Relaxed structures: LaTiO3

In LaTiO3, every Ti atom was replaced by Al, Sc or Fe. Each began in the structure of LaTiO3, and the atoms and the lattice relaxed within its symmetry.

LaFeO3 (Pm-3m), spin-polarized, unstable to distortion according to a learned potential, relaxed in PBEsol (GPAW):
{"group": "Pm-3m", "cell": {"a": 3.819}, "sites": [["Fe", "1b", 0.5, 0.5, 0.5], ["La", "1a", 0, 0, 0], ["O", "3c", 0, 0.5, 0.5]]}
